Computed properties of Ba6SbAsCl2Br4 (I4/mmm)

This crystal was derived from Sr3AsClBr2 (P4/mmm) by replacing Sr by Ba, then replacing 50% of the As by Sb in an ordered pattern.

HSE06: hybrid DFT (VASP), gave the structure
r2SCAN: meta-GGA DFT (VASP), relaxed for itself
PET-MAD-S 1.6: machine-learned potential, relaxed for itself

Computing times, on virtual CPUs of a shared Intel Xeon server
Method | k-points | One run
HSE06 (VASP) | 2×2×2 | not given
r2SCAN (VASP) | 4×4×4 | not given
GLLB-SC (GPAW) | 4×4×4 | 13 min on 2 CPUs
TM (VASP) | 4×4×4 | not given
DD-r2SCANH (VASP) | 2×2×2 | not given
PET-MAD-S 1.6 | n/a | under 1 s on 1 CPU
One run is the wall time to compute the 14-atom cell from scratch, at fixed geometry with those k-points, plus any analysis of its bands, orbitals and charges, which differs between methods. One run of DD-r2SCANH (VASP) leaves out the run for its permittivity. Semilocal runs correct the energies, forces and stresses of HSE06 (VASP) for a coarse k-mesh, and a single run's time leaves them out.

Spin-orbit coupling is left out of the properties listed below, though the crystal holds Sb. The formation energy's elemental references include the Br2 molecule. The HSE06 k-mesh is coarse, which can put its gap about 0.05 eV off.

Property | Method and value
Band gap (eV) | HSE06 gives 1.57, r2SCAN gives 1.19
Formation energy (eV/atom) | HSE06 gives −2.118, r2SCAN gives −2.238, PET-MAD-S 1.6 gives −2.267
Volume per atom (Å³) | HSE06 gives 42.00, r2SCAN gives 42.01, PET-MAD-S 1.6 gives 41.86
Bulk modulus (GPa) | PET-MAD-S 1.6 gives 25
Harmonic-mean electron mass (m_e) | r2SCAN gives 0.409
Harmonic-mean hole mass (m_e) | r2SCAN gives 0.35

In HSE06 the gap is direct in this ordered cell; the valence edge is mainly Sb p and As p; the conduction edge is mainly Ba d. GLLB-SC in the program GPAW disagrees on the band gap, giving 2.26 eV. The hybrid DD-r2SCANH in the program VASP disagrees on the band gap, giving 2.09 eV.

At 0 K, PET-MAD-S 1.6 finds no imaginary vibration at the zone centre.

data_Ba6SbAsCl2Br4
_symmetry_space_group_name_H-M 'I4/mmm'
_symmetry_Int_Tables_number 139
_cell_length_a 9.358
_cell_length_b 9.358
_cell_length_c 13.429
_cell_angle_alpha 90
_cell_angle_beta 90
_cell_angle_gamma 90
loop_
_atom_site_label
_atom_site_fract_x
_atom_site_fract_y
_atom_site_fract_z
Cl1 0 0.5 0
Sb1 0 0 0
As1 0 0 0.5
Br1 0.25 0.25 0.25
Ba1 0 0 0.2546
Ba2 0.2548 0.2548 0